Relaxed structures: BaSrNb2O6

In BaSrNb2O6, every Sr atom was replaced by Ca or Pb. Each began in the structure of BaSrNb2O6, and the atoms and the lattice relaxed within its symmetry.

BaSrNb2O6 (Fm-3m), relaxed in vdW-DF-cx (SIESTA):
{"group": "Fm-3m", "cell": {"a": 8.128}, "sites": [["Ba", "4b", 0, 0, 0.5], ["Nb", "8c", 0.25, 0.25, 0.25], ["O", "24d", 0, 0.25, 0.25], ["Sr", "4a", 0, 0, 0]]}

BaCaNb2O6 (Fm-3m), unstable to distortion according to a learned potential, relaxed in r2SCAN (VASP):
{"group": "Fm-3m", "cell": {"a": 8.102}, "sites": [["Ba", "4b", 0, 0, 0.5], ["Ca", "4a", 0, 0, 0], ["Nb", "8c", 0.25, 0.25, 0.25], ["O", "24d", 0, 0.25, 0.25]]}

BaCaNb2O6 (Fm-3m), unstable to distortion according to a learned potential, relaxed in vdW-DF-cx (SIESTA):
{"group": "Fm-3m", "cell": {"a": 8.095}, "sites": [["Ba", "4b", 0, 0, 0.5], ["Ca", "4a", 0, 0, 0], ["Nb", "8c", 0.25, 0.25, 0.25], ["O", "24d", 0, 0.25, 0.25]]}

BaPbNb2O6 (Fm-3m), relaxed in PBE (VASP):
{"group": "Fm-3m", "cell": {"a": 8.201}, "sites": [["Ba", "4b", 0, 0, 0.5], ["Nb", "8c", 0.25, 0.25, 0.25], ["O", "24d", 0, 0.25, 0.25], ["Pb", "4a", 0, 0, 0]]}

BaPbNb2O6 (Fm-3m), relaxed in r2SCAN (VASP):
{"group": "Fm-3m", "cell": {"a": 8.158}, "sites": [["Ba", "4b", 0, 0, 0.5], ["Nb", "8c", 0.25, 0.25, 0.25], ["O", "24d", 0, 0.25, 0.25], ["Pb", "4a", 0, 0, 0]]}

BaPbNb2O6 (Fm-3m), relaxed in vdW-DF-cx (SIESTA):
{"group": "Fm-3m", "cell": {"a": 8.152}, "sites": [["Ba", "4b", 0, 0, 0.5], ["Nb", "8c", 0.25, 0.25, 0.25], ["O", "24d", 0, 0.25, 0.25], ["Pb", "4a", 0, 0, 0]]}

BaCaNb2O6 (Fm-3m), held on the lattice of BaSrNb2O6, relaxed in PBEsol (Quantum ESPRESSO):
{"group": "Fm-3m", "cell": {"a": 8.1}, "sites": [["Ba", "4b", 0, 0, 0.5], ["Ca", "4a", 0, 0, 0], ["Nb", "8c", 0.25, 0.25, 0.25], ["O", "24d", 0, 0.25, 0.25]]}

BaCaNb2O6 (Fm-3m), held on the lattice of BaSrNb2O6, relaxed in r2SCAN (VASP):
{"group": "Fm-3m", "cell": {"a": 8.14}, "sites": [["Ba", "4b", 0, 0, 0.5], ["Ca", "4a", 0, 0, 0], ["Nb", "8c", 0.25, 0.25, 0.25], ["O", "24d", 0, 0.25, 0.25]]}

BaCaNb2O6 (Fm-3m), held on the lattice of BaSrNb2O6, relaxed in vdW-DF-cx (SIESTA):
{"group": "Fm-3m", "cell": {"a": 8.128}, "sites": [["Ba", "4b", 0, 0, 0.5], ["Ca", "4a", 0, 0, 0], ["Nb", "8c", 0.25, 0.25, 0.25], ["O", "24d", 0, 0.25, 0.25]]}
